Relaxed structures: GeC

A uniaxial stress strained a sheet of GeC along a shortest lattice vector. Positive strain is tensile. The atoms and the rest of the lattice relaxed, so that the only stress is the imposed one.

A sheet of GeC, -0.8% uniaxial strain along a shortest lattice vector, relaxed in PBEsol (GPAW):
2
Lattice="-1.6042 -2.8088 0 3.2085 0 0 0 0 13" pbc="T T F"
Ge 1.604 -2.806 6.5
C 1.604 -0.94 6.5

A sheet of GeC, +0.8% uniaxial strain along a shortest lattice vector, relaxed in PBEsol (GPAW):
2
Lattice="-1.6301 -2.7934 0 3.2602 0 0 0 0 13" pbc="T T F"
C 1.63 -0.928 6.5
Ge 0 -0.003 6.5

A sheet of GeC, +1.6% uniaxial strain along a shortest lattice vector, relaxed in PBEsol (GPAW):
2
Lattice="-1.6431 -2.7859 0 3.2861 0 0 0 0 13" pbc="T T F"
C 1.643 -0.922 6.5
Ge 0 -0.006 6.5

A sheet of GeC, +1.6% uniaxial strain along a shortest lattice vector, other dimensions held, relaxed in PBEsol (GPAW):
2
Lattice="-1.6431 -2.801 0 3.2861 0 0 0 0 13" pbc="T T F"
C 1.643 -0.929 6.5
Ge 0 -0.005 6.5
